Crystal record: Hf3ZrO8 (Immm)

The starting structure is that of HfO2 (P4_2/mnm), with 1/4 of the Hf replaced by Zr in one ordered arrangement.

How was it computed?
We optimised the atoms and lattice with plane-wave PBE in VASP, keeping the symmetry. For comparison we relaxed it with the machine-learned potential SevenNet-0.

Computing times, on virtual CPUs of a shared server
Method | k-points | One run
PBE (VASP) | 6×6×6 | 5.9 min on 1 CPU
SevenNet-0 | n/a | 1 s on 1 CPU
One run is the wall time to compute the 12-atom cell from scratch, at fixed geometry with those k-points, plus any analysis of its bands, orbitals and charges, which differs between methods.

A static permittivity above about 25 can be sensitive to the pseudopotential for Hf. Programs then differ by 10 to 40%, and two that agree can share an error.

Where are the atoms?
The crystal is orthorhombic, Immm (No. 71), with a = 6.470 Å, b = 6.883 Å, c = 6.891 Å. Its sites are O 4i (0, 0, 0.194), 8n (0.252, 0.305, 0), 4j (1/2, 0, 0.193); Zr 2d (0, 1/2, 0); Hf 4e (1/4, 0, 0), 2c (0, 0, 1/2). Hf has 6 O at 2.09 to 2.11 Å; Zr has 6 O at 2.11 to 2.12 Å.

What does the calculation predict?
Band gap (eV): PBE gives 3.72
Formation energy (eV/atom): PBE gives −3.512, SevenNet-0 gives −3.510
Volume per atom (Å³): PBE gives 12.79, SevenNet-0 gives 12.87
Mean static permittivity: PBE gives 31.2
Bulk modulus (GPa): PBE gives 209, SevenNet-0 gives 192
Harmonic-mean electron mass (m_e): PBE gives 0.866
Harmonic-mean hole mass (m_e): PBE gives 2.01
Mean electronic permittivity: PBE gives 4.76
Shear modulus (GPa): PBE gives 101, SevenNet-0 gives 90
Debye temperature from elasticity (K): PBE gives 500, SevenNet-0 gives 473

In PBE the gap is direct; the valence edge is mainly O p; the conduction edge is mainly Zr d and Hf d.

What is known of its stability?
At 0 K, PBE finds no imaginary vibration at the zone centre.